Relaxed structures: Ge3Si2C

In Ge3Si2C, one Si atom in 8 (site 1 of 2) was replaced by Ga or Sb. All runs used one cell of 24 atoms, in which the atoms and the lattice relaxed.

Ge3Si2C (P3m1), relaxed in PBE (Quantum ESPRESSO):
{"group": "P3m1", "cell": {"a": 3.748, "c": 9.265}, "sites": [["C", "1c", "2/3", "1/3", 0.586], ["Ge", "1a", 0, 0, 0.5226], ["Ge", "1b", "1/3", "2/3", 0.9104], ["Ge", "1c", "2/3", "1/3", 0.8018], ["Si", "1a", 0, 0, 0.2594], ["Si", "1b", "1/3", "2/3", 0.1699]]}

Ge3Si2C (P3m1), relaxed in AM05 (VASP):
{"group": "P3m1", "cell": {"a": 3.717, "c": 9.222}, "sites": [["C", "1b", "1/3", "2/3", 0.585], ["Ge", "1a", 0, 0, 0.9106], ["Ge", "1b", "1/3", "2/3", 0.8015], ["Ge", "1c", "2/3", "1/3", 0.5229], ["Si", "1a", 0, 0, 0.1697], ["Si", "1c", "2/3", "1/3", 0.2603]]}

Ga substituting for Si (site 1 of 2) in Ge3Si2C (P3m1), 1 in 8, relaxed in PBE (Quantum ESPRESSO) (doubtful):
{"group": "P3m1", "cell": {"a": 7.483, "c": 9.339}, "sites": [["C", "1b", "1/3", "2/3", 0.4158], ["C", "3d", 0.3354, 0.1677, 0.411], ["Ga", "1a", 0, 0, 0.7396], ["Ge", "1a", 0, 0, 0.4796], ["Ge", "1b", "1/3", "2/3", 0.2034], ["Ge", "1c", "2/3", "1/3", 0.0837], ["Ge", "3d", 0.168, 0.336, 0.0877], ["Ge", "3d", 0.3352, 0.1676, 0.1979], ["Ge", "3d", 0.5008, 0.0016, 0.4797], ["Si", "1c", "2/3", "1/3", 0.8268], ["Si", "3d", 0.0029, 0.5014, 0.7422], ["Si", "3d", 0.1674, 0.3348, 0.8318]]}

Ga substituting for Si (site 1 of 2) in Ge3Si2C (P3m1), 1 in 8, relaxed in AM05 (VASP):
{"group": "P3m1", "cell": {"a": 7.41, "c": 9.296}, "sites": [["C", "1b", "1/3", "2/3", 0.4168], ["C", "3d", 0.3353, 0.1676, 0.4123], ["Ga", "1a", 0, 0, 0.7372], ["Ge", "1a", 0, 0, 0.4793], ["Ge", "1b", "1/3", "2/3", 0.2035], ["Ge", "1c", "2/3", "1/3", 0.0833], ["Ge", "3d", 0.1679, 0.3357, 0.0875], ["Ge", "3d", 0.3352, 0.1676, 0.1983], ["Ge", "3d", 0.5007, 0.0014, 0.4797], ["Si", "1c", "2/3", "1/3", 0.8269], ["Si", "3d", 0.0032, 0.5016, 0.7414], ["Si", "3d", 0.1667, 0.3333, 0.832]]}

Sb substituting for Si (site 1 of 2) in Ge3Si2C (P3m1), 1 in 8, relaxed in PBE (Quantum ESPRESSO):
{"group": "P3m1", "cell": {"a": 7.594, "c": 9.331}, "sites": [["C", "1b", "1/3", "2/3", 0.417], ["C", "3d", 0.3388, 0.1694, 0.411], ["Ge", "1a", 0, 0, 0.452], ["Ge", "1b", "1/3", "2/3", 0.203], ["Ge", "1c", "2/3", "1/3", 0.0883], ["Ge", "3d", 0.1679, 0.3357, 0.0975], ["Ge", "3d", 0.3369, 0.1684, 0.1952], ["Ge", "3d", 0.5006, 0.0013, 0.4748], ["Sb", "1a", 0, 0, 0.7387], ["Si", "1c", "2/3", "1/3", 0.8307], ["Si", "3d", 0.1789, 0.3579, 0.8398], ["Si", "3d", 0.5014, 0.0028, 0.7385]]}

Sb substituting for Si (site 1 of 2) in Ge3Si2C (P3m1), 1 in 8, relaxed in AM05 (VASP):
{"group": "P3m1", "cell": {"a": 7.522, "c": 9.281}, "sites": [["C", "1b", "1/3", "2/3", 0.4182], ["C", "3d", 0.3384, 0.1692, 0.4122], ["Ge", "1a", 0, 0, 0.4521], ["Ge", "1b", "1/3", "2/3", 0.2032], ["Ge", "1c", "2/3", "1/3", 0.0883], ["Ge", "3d", 0.1679, 0.3357, 0.097], ["Ge", "3d", 0.3365, 0.1683, 0.1956], ["Ge", "3d", 0.5007, 0.0014, 0.4746], ["Sb", "1a", 0, 0, 0.7381], ["Si", "1c", "2/3", "1/3", 0.831], ["Si", "3d", 0.1793, 0.3587, 0.8397], ["Si", "3d", 0.5017, 0.0033, 0.7374]]}
